Relaxed structures: Nb5N6

Biaxial strain was applied to Nb5N6 in the (11-20) plane. Positive strain is tensile. The atoms and the rest of the lattice relaxed, so that the only stress is the imposed one.

Nb5N6 (P63/mcm), relaxed in LDA (VASP):
{"group": "P6_3/mcm", "cell": {"a": 5.154, "c": 10.264}, "sites": [["N", "12k", 0, 0.3387, 0.6227], ["Nb", "4d", "1/3", "2/3", 0], ["Nb", "6g", 0, 0.325, 0.25]]}

Nb5N6 (P63/mcm), -1.5% biaxial strain in the (11-20) plane, relaxed in LDA (VASP):
{"group": "Cmcm", "cell": {"a": 8.794, "b": 5.209, "c": 10.109}, "sites": [["N", "8f", 0, 0.3368, 0.1221], ["N", "16h", 0.1679, 0.17, 0.6221], ["Nb", "4c", 0, 0.3275, 0.75], ["Nb", "8e", 0.1683, 0.5, 0], ["Nb", "8g", 0.1626, 0.1603, 0.25]]}

Nb5N6 (P63/mcm), +1.5% biaxial strain in the (11-20) plane, relaxed in LDA (VASP):
{"group": "Cmcm", "cell": {"a": 9.062, "b": 5.103, "c": 10.417}, "sites": [["N", "8f", 0, 0.3402, 0.6233], ["N", "16h", 0.1707, 0.169, 0.1234], ["Nb", "4c", 0, 0.3231, 0.25], ["Nb", "8e", 0.165, 0.5, 0], ["Nb", "8g", 0.1625, 0.1641, 0.75]]}

Nb5N6 (P63/mcm), +3% biaxial strain in the (11-20) plane, relaxed in LDA (VASP):
{"group": "Cmcm", "cell": {"a": 9.196, "b": 5.054, "c": 10.571}, "sites": [["N", "8f", 0, 0.3414, 0.6239], ["N", "16h", 0.1721, 0.1692, 0.1241], ["Nb", "4c", 0, 0.3221, 0.25], ["Nb", "8e", 0.1633, 0.5, 0], ["Nb", "8g", 0.1625, 0.1649, 0.75]]}

Nb5N6 (P63/mcm), +3% biaxial strain in the (11-20) plane, other dimensions held, relaxed in LDA (VASP):
{"group": "Cmcm", "cell": {"a": 9.196, "b": 5.155, "c": 10.571}, "sites": [["N", "8f", 0, 0.3431, 0.6241], ["N", "16h", 0.1726, 0.1713, 0.1242], ["Nb", "4c", 0, 0.3232, 0.25], ["Nb", "8e", 0.1645, 0.5, 0], ["Nb", "8g", 0.1621, 0.1629, 0.75]]}
